Relaxed structures: Cr4Fe

Films of Cr4Fe were cut with (001), (010) or (100) faces. Each has the bulk's composition, and bare surfaces. Indices refer to the conventional cell of the ordered crystal (C2/m). On the cubic axes of the simpler crystal in which Cr and Fe aren't told apart, (001) is of the type {433}, (010) is of the type {110} and (100) is of the type {211}. The in-plane lattice was held at the bulk's, and all atoms relaxed.

Cr4Fe (C2/m), spin-polarized, relaxed in r2SCAN (doubtful):
{"group": "C2/m", "cell": {"a": 11.775, "b": 4.023, "c": 2.423, "beta": 97.82}, "sites": [["Cr", "4i", 0.1027, 0.5, 0.4132], ["Cr", "4i", 0.1997, 0, 0.7914], ["Fe", "2a", 0, 0, 0]]}

The (001) surface of Cr4Fe (C2/m), 9.5 Å film, spin-polarized, relaxed in PBEsol:
20
Lattice="3.978 0 0 -1.989 5.8119 0 0 0 22.1286" pbc="T T F"
Cr 1.989 1.24 6.77
Cr 1.989 3.816 7.166
Fe 0 0.406 7.562
Cr 0 2.778 7.943
Cr 0 5.063 8.417
Cr 1.989 1.664 8.852
Cr 1.989 4.073 9.335
Fe 0 0.661 9.897
Cr 0 3.047 10.336
Cr 0 5.407 10.839
Cr 1.989 2.05 11.289
Cr 1.989 4.41 11.792
Fe 0 0.984 12.232
Cr 0 3.384 12.794
Cr 0 5.793 13.277
Cr 1.989 2.394 13.712
Cr 1.989 4.679 14.186
Fe 0 1.239 14.567
Cr 0 3.641 14.963
Cr 1.989 0.405 15.359

The (010) surface of Cr4Fe (C2/m), 8.0 Å film, spin-polarized, relaxed in PBEsol:
20
Lattice="11.5421 0.0008 0 -0.1689 2.3998 0 0 0 18.9644" pbc="T T F"
Cr 3.483 0.185 6.54
Fe 5.687 1.2 6.523
Cr 7.89 2.216 6.54
Cr 10.282 0.754 6.566
Cr 1.091 1.646 6.566
Fe 0 0 8.483
Cr 6.909 0.451 8.476
Cr 2.229 0.975 8.475
Cr 9.144 1.426 8.475
Cr 4.465 1.95 8.476
Cr 3.457 0.225 10.489
Cr 10.32 0.75 10.488
Fe 5.687 1.2 10.482
Cr 1.053 1.65 10.488
Cr 7.916 2.175 10.489
Fe 0 0 12.441
Cr 6.946 0.447 12.398
Cr 2.203 1.015 12.424
Cr 9.17 1.385 12.424
Cr 4.427 1.954 12.398

The (010) surface of Cr4Fe (C2/m), 8.0 Å film, spin-polarized, relaxed in r2SCAN (doubtful):
20
Lattice="11.6941 0.0038 0 -0.1706 2.4167 0 0 0 18.9644" pbc="T T F"
Fe 5.762 1.21 6.401
Cr 3.514 0.187 6.484
Cr 10.43 0.755 6.548
Cr 1.094 1.665 6.548
Cr 8.01 2.233 6.484
Fe 0 0 8.493
Cr 7.01 0.463 8.452
Cr 2.245 0.996 8.483
Cr 9.278 1.424 8.483
Cr 4.514 1.958 8.452
Cr 3.517 0.214 10.481
Cr 10.446 0.751 10.512
Fe 5.762 1.21 10.471
Cr 1.078 1.669 10.512
Cr 8.007 2.206 10.481
Cr 7.026 0.459 12.416
Cr 4.497 1.962 12.416
Cr 2.248 1.023 12.48
Cr 9.275 1.397 12.48
Fe 0 0 12.563

The (100) surface of Cr4Fe (C2/m), 11.5 Å film, spin-polarized, relaxed in PBEsol:
10
Lattice="2.4057 0 0 0 3.978 0 0 0 23.3593" pbc="T T F"
Cr 0.015 1.989 6.604
Cr 1.659 0 7.626
Fe 0.761 1.989 8.805
Cr 2.351 0 9.946
Cr 1.599 1.989 11.106
Cr 0.791 0 12.254
Cr 0.038 1.989 13.413
Fe 1.628 0 14.554
Cr 0.73 1.989 15.733
Cr 2.374 0 16.755

The (100) surface of Cr4Fe (C2/m), 11.5 Å film, spin-polarized, relaxed in r2SCAN (doubtful):
10
Lattice="2.4227 0 0 0 4.0234 0 0 0 23.3593" pbc="T T F"
Cr 0.013 2.012 6.345
Cr 1.644 0 7.56
Fe 0.869 2.012 8.771
Cr 2.393 0 9.98
Cr 1.631 2.012 11.082
Cr 0.775 0 12.278
Cr 0.013 2.012 13.38
Fe 1.536 0 14.588
Cr 0.762 2.012 15.799
Cr 2.393 0 17.015
